Computed properties of LaSbO4 (Pbcn)

The starting structure is Materials Project mp-1190427.

How was it computed?
Our DFT code relaxed the cell in PBEsol, with our DFT code's soft PAW datasets, plane waves to 420 eV, Gaussian smearing of 0.02 eV. A copy was also relaxed with the machine-learned potential MACE-MPA-0+D3(BJ) and r2SCAN (our DFT code).

Computing times, on virtual CPUs of a shared Intel Xeon (Granite Rapids) server
Method | k-points | One run
PBEsol (our DFT code) | 4×2×4 | 2 min on 2 CPUs
r2SCAN (our DFT code) | 4×2×4 | 2 min on 2 CPUs
MACE-MPA-0+D3(BJ) | n/a | 1 s on 1 CPU
One run is the wall time to compute the 24-atom cell from scratch, at fixed geometry with those k-points, plus any analysis of its bands, orbitals and charges, which differs between methods.

Where are the atoms?
data_LaSbO4
_symmetry_space_group_name_H-M 'Pbcn'
_symmetry_Int_Tables_number 60
_cell_length_a 5.406
_cell_length_b 12.947
_cell_length_c 5.137
_cell_angle_alpha 90
_cell_angle_beta 90
_cell_angle_gamma 90
loop_
_atom_site_label
_atom_site_fract_x
_atom_site_fract_y
_atom_site_fract_z
O1 0.2056 0.0432 0.0678
O2 0.2851 0.3228 0.1135
Sb1 0 0.0691 0.75
La1 0 0.6659 0.25

What is known of its stability?
At 0 K, PBEsol finds it unstable against strain.

What does the calculation predict?
Property | Method and value
Band gap (eV) | PBEsol gives 3.10, r2SCAN gives 3.85
Formation energy (eV/atom) | PBEsol gives −2.406, MACE-MPA-0+D3(BJ) gives −2.644, r2SCAN gives −2.579
Volume per atom (Å³) | PBEsol gives 14.98, MACE-MPA-0+D3(BJ) gives 15.07, r2SCAN gives 15.10
Harmonic-mean electron mass (m_e) | PBEsol gives 0.551, r2SCAN gives 0.551
Harmonic-mean hole mass (m_e) | PBEsol gives 1.32, r2SCAN gives 1.37

In PBEsol the gap is direct; the valence edge is mainly O p; the conduction edge is mainly O p, Sb s and O s. The hybrid HSE06@PBE in the program GPAW has no result, as it didn't converge within the allowed steps.